Relaxed structures: In4PAs3

The amount of Te in In4PAs3 was varied, by putting it in place of one As atom (site 2 of 2) in cells of 32 and 16 atoms. In each cell the atoms and the lattice relaxed.

In4PAs3 (Pmm2), relaxed in PBE (VASP):
{"group": "Pmm2", "cell": {"a": 4.336, "b": 8.685, "c": 6.124}, "sites": [["As", "1a", 0, 0, 0.7509], ["As", "2h", 0.5, 0.2538, 0.2503], ["In", "1c", 0.5, 0, 0.4959], ["In", "1d", 0.5, 0.5, 0.5121], ["In", "2g", 0, 0.2565, 0.9955], ["P", "1b", 0, 0.5, 0.7497]]}

Te substituting for As (site 2 of 2) in In4PAs3 (Pmm2), 8.33% Te, relaxed in PBE (VASP):
{"group": "Fmm2", "cell": {"a": 17.474, "b": 17.48, "c": 12.356}, "sites": [["As", "4a", 0, 0, 0.1251], ["As", "8c", 0, 0.248, 0.1234], ["As", "16e", 0.1273, 0.1268, 0.3733], ["As", "16e", 0.1287, 0.1252, 0.8769], ["In", "8c", 0, 0.124, 0.2514], ["In", "8c", 0, 0.1358, 0.7628], ["In", "8d", 0.1269, 0, 0.0029], ["In", "8d", 0.1396, 0, 0.491], ["In", "16e", 0.1292, 0.25, 0.5032], ["In", "16e", 0.2499, 0.1259, 0.7426], ["P", "8b", 0.25, 0.25, 0.1252], ["P", "8d", 0.2479, 0, 0.1264], ["Te", "4a", 0, 0, 0.6243]]}

Te substituting for As (site 2 of 2) in In4PAs3 (Pmm2), 16.7% Te, relaxed in PBE (VASP):
16
Lattice="-4.3982 0 -6.2198 4.3982 0 -6.2198 0 -8.8481 0" pbc="T T T"
In -2.209 -4.424 -9.223
In 2.209 -4.424 -9.223
P 0 -4.424 -7.79
Te 0 0 -7.771
In 0 -6.403 -6.129
In 0 -2.445 -6.129
As -2.229 -6.566 -4.658
As 2.229 -6.566 -4.658
As -2.229 -2.283 -4.658
As 2.229 -2.283 -4.658
In -2.027 0 -3.274
In 2.027 0 -3.274
P 0 -4.424 -1.553
As 0 0 -1.527
In 0 -6.56 -0.057
In 0 -2.288 -0.057
